Relaxed structures: TiV3O8

The V and Ti atoms of TiV3O8 were arranged in different patterns on the sites that they share. All patterns used one cell of 24 atoms with 8 of these sites, and the atoms and the lattice relaxed.

TiV3O8 (Imm2), spin-polarized, relaxed in PBE (VASP) (doubtful: the cells may differ in a second way, such as a distortion that only some of them made, so their differences needn't come from the stated change):
{"group": "Imm2", "cell": {"a": 6.501, "b": 6.502, "c": 11.567}, "sites": [["O", "4c", 0.1957, 0.5, 0.2525], ["O", "4c", 0.1993, 0.5, 0.0047], ["O", "4c", 0.2006, 0.5, 0.7479], ["O", "4c", 0.2017, 0.5, 0.5002], ["O", "4d", 0, 0.1964, 0.8798], ["O", "4d", 0, 0.1993, 0.3754], ["O", "4d", 0, 0.2006, 0.6221], ["O", "4d", 0, 0.2017, 0.1261], ["Ti", "2a", 0, 0, 0.7606], ["Ti", "2b", 0, 0.5, 0.885], ["V", "2a", 0, 0, 0.0143], ["V", "2a", 0, 0, 0.2595], ["V", "2a", 0, 0, 0.5085], ["V", "2b", 0, 0.5, 0.1361], ["V", "2b", 0, 0.5, 0.3871], ["V", "2b", 0, 0.5, 0.6317]]}

TiV3O8 (Immm), spin-polarized, relaxed in PBE (VASP):
{"group": "Immm", "cell": {"a": 6.495, "b": 6.531, "c": 11.504}, "sites": [["O", "4e", 0.2004, 0.5, 0.5], ["O", "4f", 0.2008, 0.5, 0], ["O", "8l", 0, 0.1937, 0.3764], ["O", "8l", 0, 0.1994, 0.1259], ["O", "8m", 0.1999, 0.5, 0.2467], ["Ti", "4j", 0, 0.5, 0.3723], ["V", "2a", 0, 0, 0], ["V", "2c", 0, 0, 0.5], ["V", "4i", 0, 0, 0.247], ["V", "4j", 0, 0.5, 0.1207]]}
